Relaxed structures: TaMo3Ge7Si

In TaMo3Ge7Si, one Mo atom in 6 (next to 9 Ge) was replaced by Mn, Hf or W. All runs used one cell of 24 atoms, in which the atoms and the lattice relaxed.

TaMo3Ge7Si (Pm), relaxed in r2SCAN:
{"group": "Pm", "cell": {"a": 6.363, "b": 3.439, "c": 8.64, "beta": 90.2}, "sites": [["Ge", "1a", 0.0788, 0, 0.3712], ["Ge", "1a", 0.1351, 0, 0.959], ["Ge", "1a", 0.5652, 0, 0.1271], ["Ge", "1a", 0.6227, 0, 0.5444], ["Ge", "1b", 0.4359, 0.5, 0.8687], ["Ge", "1b", 0.8666, 0.5, 0.0394], ["Ge", "1b", 0.9323, 0.5, 0.6279], ["Mo", "1a", 0.25, 0, 0.6706], ["Mo", "1a", 0.7504, 0, 0.8279], ["Mo", "1b", 0.2534, 0.5, 0.1733], ["Si", "1b", 0.3624, 0.5, 0.4616], ["Ta", "1b", 0.7472, 0.5, 0.3288]]}

TaMo3Ge7Si (Pm), relaxed in PBEsol:
{"group": "Pm", "cell": {"a": 6.334, "b": 3.416, "c": 8.613, "beta": 90.19}, "sites": [["Ge", "1a", 0.0764, 0, 0.3708], ["Ge", "1a", 0.1359, 0, 0.9586], ["Ge", "1a", 0.5633, 0, 0.1276], ["Ge", "1a", 0.6236, 0, 0.5449], ["Ge", "1b", 0.4379, 0.5, 0.8676], ["Ge", "1b", 0.8659, 0.5, 0.0399], ["Ge", "1b", 0.9341, 0.5, 0.6285], ["Mo", "1a", 0.2505, 0, 0.6712], ["Mo", "1a", 0.7514, 0, 0.8274], ["Mo", "1b", 0.2525, 0.5, 0.1738], ["Si", "1b", 0.3617, 0.5, 0.4612], ["Ta", "1b", 0.7467, 0.5, 0.3286]]}

TaMo3Ge7Si (Pm), relaxed in HSE06:
{"group": "Pm", "cell": {"a": 6.349, "b": 3.421, "c": 8.606, "beta": 90.19}, "sites": [["Ge", "1a", 0.4381, 0, 0.8676], ["Ge", "1a", 0.866, 0, 0.0391], ["Ge", "1a", 0.9342, 0, 0.6287], ["Ge", "1b", 0.0781, 0.5, 0.3707], ["Ge", "1b", 0.1359, 0.5, 0.9591], ["Ge", "1b", 0.5627, 0.5, 0.1263], ["Ge", "1b", 0.6231, 0.5, 0.5455], ["Mo", "1a", 0.2527, 0, 0.1736], ["Mo", "1b", 0.2503, 0.5, 0.6711], ["Mo", "1b", 0.7508, 0.5, 0.8278], ["Si", "1a", 0.3616, 0, 0.4621], ["Ta", "1a", 0.7465, 0, 0.3285]]}

Mn substituting for Mo (next to 9 Ge) in TaMo3Ge7Si (Pm), 1 in 6, relaxed in r2SCAN:
24
Lattice="0 -6.8719 0 6.3379 -3.436 0.0219 0.0296 3.436 8.5688" pbc="T T T"
Ge 0.878 -5.117 0.303
Ge 0.878 -1.755 0.303
Ge 2.762 -6.872 1.099
Ge 2.782 -3.436 1.142
Mo 4.745 -8.583 1.484
Mo 4.745 -5.161 1.484
Ta 1.609 -5.162 2.825
Ta 1.609 -1.71 2.825
Ge 5.865 -6.872 3.209
Ge 5.852 -3.436 3.199
Si 4.046 -5.165 3.969
Si 4.046 -1.707 3.969
Ge 2.399 -3.436 4.662
Ge 2.377 0 4.722
Ge 0.437 -1.694 5.415
Ge 0.437 1.694 5.415
Mo 4.768 -6.872 5.771
Mo 4.763 -3.436 5.753
Mo 1.617 -3.436 7.098
Mn 1.6 0 7.096
Ge 3.573 -5.178 7.452
Ge 3.573 -1.694 7.452
Ge 5.521 -3.436 8.203
Ge 5.527 0 8.24

Mn substituting for Mo (next to 9 Ge) in TaMo3Ge7Si (Pm), 1 in 6, relaxed in PBEsol:
24
Lattice="0 -6.8215 0 6.3141 -3.4108 0.0199 0.0268 3.4108 8.5437" pbc="T T T"
Ge 0.879 -5.074 0.306
Ge 0.879 -1.747 0.306
Ge 2.764 -6.822 1.094
Ge 2.79 -3.411 1.152
Mo 4.734 -8.518 1.481
Mo 4.734 -5.125 1.481
Ta 1.604 -5.127 2.815
Ta 1.604 -1.694 2.815
Ge 5.857 -6.822 3.195
Ge 5.839 -3.411 3.188
Si 4.033 -5.129 3.951
Si 4.033 -1.692 3.951
Ge 2.382 -3.411 4.652
Ge 2.362 0 4.718
Ge 0.423 -1.68 5.405
Ge 0.423 1.68 5.405
Mo 4.736 -3.411 5.736
Mo 4.75 -6.822 5.754
Mo 1.604 -3.411 7.074
Mn 1.586 0 7.072
Ge 3.542 -5.146 7.417
Ge 3.542 -1.675 7.417
Ge 5.488 -3.411 8.169
Ge 5.504 0 8.21

Hf substituting for Mo (next to 9 Ge) in TaMo3Ge7Si (Pm), 1 in 6, relaxed in r2SCAN:
24
Lattice="0 -6.9236 0 6.3953 -3.4618 0.0109 0.0145 3.4618 8.7244" pbc="T T T"
Ge 0.826 -5.235 0.397
Ge 0.826 -1.689 0.397
Ge 2.766 -6.924 1.129
Ge 2.761 -3.462 1.126
Mo 4.766 -8.661 1.536
Mo 4.766 -5.186 1.536
Ta 1.616 -5.177 2.874
Ta 1.616 -1.747 2.874
Ge 5.883 -6.924 3.235
Ge 5.888 -3.462 3.248
Si 4.084 -5.195 4.031
Si 4.084 -1.729 4.031
Ge 2.438 0 4.688
Ge 2.429 -3.462 4.765
Ge 0.433 -1.766 5.439
Ge 0.433 1.766 5.439
Mo 4.789 -6.924 5.848
Mo 4.832 -3.462 5.854
Mo 1.601 -3.462 7.228
Hf 1.617 0 7.188
Ge 3.694 -5.134 7.586
Ge 3.694 -1.79 7.586
Ge 5.552 -3.462 8.415
Ge 5.522 0 8.374

Hf substituting for Mo (next to 9 Ge) in TaMo3Ge7Si (Pm), 1 in 6, relaxed in PBEsol:
24
Lattice="0 -6.8714 0 6.3682 -3.4357 0.0124 0.0165 3.4357 8.6921" pbc="T T T"
Ge 0.827 -5.195 0.396
Ge 0.827 -1.676 0.396
Ge 2.772 -6.871 1.131
Ge 2.763 -3.436 1.12
Mo 4.751 -8.597 1.535
Mo 4.751 -5.146 1.535
Ta 1.614 -5.137 2.861
Ta 1.614 -1.734 2.861
Ge 5.875 -6.871 3.219
Ge 5.883 -3.436 3.234
Si 4.073 -5.153 4.014
Si 4.073 -1.718 4.014
Ge 2.423 0 4.676
Ge 2.415 -3.436 4.754
Ge 0.42 -1.752 5.426
Ge 0.42 1.752 5.426
Mo 4.767 -6.871 5.831
Mo 4.808 -3.436 5.839
Mo 1.592 -3.436 7.197
Hf 1.607 0 7.161
Ge 3.661 -5.099 7.554
Ge 3.661 -1.773 7.554
Ge 5.496 0 8.339
Ge 5.525 -3.436 8.38

Hf substituting for Mo (next to 9 Ge) in TaMo3Ge7Si (Pm), 1 in 6, relaxed in HSE06:
24
Lattice="0 -6.8916 0 6.3816 -3.4458 0.013 0.0174 3.4458 8.6937" pbc="T T T"
Ge 0.828 -5.218 0.399
Ge 0.828 -1.674 0.399
Ge 2.779 -6.892 1.127
Ge 2.768 -3.446 1.108
Mo 4.76 -8.621 1.536
Mo 4.76 -5.162 1.536
Ta 1.618 -5.149 2.861
Ta 1.618 -1.742 2.861
Ge 5.876 -6.892 3.219
Ge 5.883 -3.446 3.235
Si 4.08 -5.171 4.022
Si 4.08 -1.72 4.022
Ge 2.43 0 4.673
Ge 2.425 -3.446 4.757
Ge 0.418 -1.762 5.415
Ge 0.418 1.762 5.415
Mo 4.774 -6.892 5.835
Mo 4.82 -3.446 5.84
Mo 1.597 -3.446 7.2
Hf 1.609 0 7.156
Ge 3.685 -5.103 7.561
Ge 3.685 -1.789 7.561
Ge 5.504 0 8.347
Ge 5.544 -3.446 8.395

W substituting for Mo (next to 9 Ge) in TaMo3Ge7Si (Pm), 1 in 6, relaxed in r2SCAN:
24
Lattice="0 -6.8796 0 6.3682 -3.4398 0.0102 0.0136 3.4398 8.6355" pbc="T T T"
Ge 0.847 -5.165 0.345
Ge 0.847 -1.715 0.345
Ge 2.771 -6.88 1.104
Ge 2.769 -3.44 1.098
Mo 4.756 -8.601 1.503
Mo 4.756 -5.158 1.503
Ta 1.613 -5.159 2.843
Ta 1.613 -1.721 2.843
Ge 5.869 -6.88 3.212
Ge 5.872 -3.44 3.215
Si 4.068 -5.159 3.992
Si 4.068 -1.72 3.992
Ge 2.413 -3.44 4.704
Ge 2.411 0 4.701
Ge 0.441 -1.721 5.425
Ge 0.441 1.721 5.425
Mo 4.786 -6.88 5.799
Mo 4.786 -3.44 5.801
Mo 1.6 -3.44 7.15
W 1.602 0 7.154
Ge 3.605 -5.158 7.505
Ge 3.605 -1.722 7.505
Ge 5.524 -3.44 8.294
Ge 5.519 0 8.289

W substituting for Mo (next to 9 Ge) in TaMo3Ge7Si (Pm), 1 in 6, relaxed in PBEsol:
24
Lattice="0 -6.8328 0 6.336 -3.4164 0.0108 0.0143 3.4164 8.6109" pbc="T T T"
Ge 0.845 -5.129 0.35
Ge 0.845 -1.704 0.35
Ge 2.766 -6.833 1.104
Ge 2.768 -3.416 1.101
Mo 4.736 -8.542 1.504
Mo 4.736 -5.124 1.504
Ta 1.609 -5.124 2.832
Ta 1.609 -1.709 2.832
Ge 5.855 -6.833 3.2
Ge 5.857 -3.416 3.203
Si 4.05 -5.124 3.979
Si 4.05 -1.709 3.979
Ge 2.395 -3.416 4.696
Ge 2.393 0 4.691
Ge 0.43 -1.711 5.41
Ge 0.43 1.711 5.41
Mo 4.76 -6.833 5.788
Mo 4.76 -3.416 5.789
Mo 1.588 -3.416 7.126
W 1.588 0 7.13
Ge 3.578 -5.123 7.476
Ge 3.578 -1.71 7.476
Ge 5.488 -3.416 8.267
Ge 5.488 0 8.263

W substituting for Mo (next to 9 Ge) in TaMo3Ge7Si (Pm), 1 in 6, relaxed in HSE06:
24
Lattice="0 -6.8443 0 6.3536 -3.4222 0.0093 0.0124 3.4222 8.6041" pbc="T T T"
Ge 0.848 -5.139 0.343
Ge 0.848 -1.705 0.343
Ge 2.781 -6.844 1.094
Ge 2.779 -3.422 1.089
Mo 4.749 -8.557 1.499
Mo 4.749 -5.132 1.499
Ta 1.612 -5.132 2.829
Ta 1.612 -1.712 2.829
Ge 5.859 -6.844 3.195
Ge 5.862 -3.422 3.199
Si 4.061 -5.133 3.981
Si 4.061 -1.711 3.981
Ge 2.403 -3.422 4.696
Ge 2.402 0 4.69
Ge 0.427 -1.714 5.408
Ge 0.427 1.714 5.408
Mo 4.772 -6.844 5.781
Mo 4.772 -3.422 5.783
Mo 1.593 -3.422 7.123
W 1.594 0 7.126
Ge 3.587 -5.13 7.469
Ge 3.587 -1.715 7.469
Ge 5.505 -3.422 8.265
Ge 5.501 0 8.259
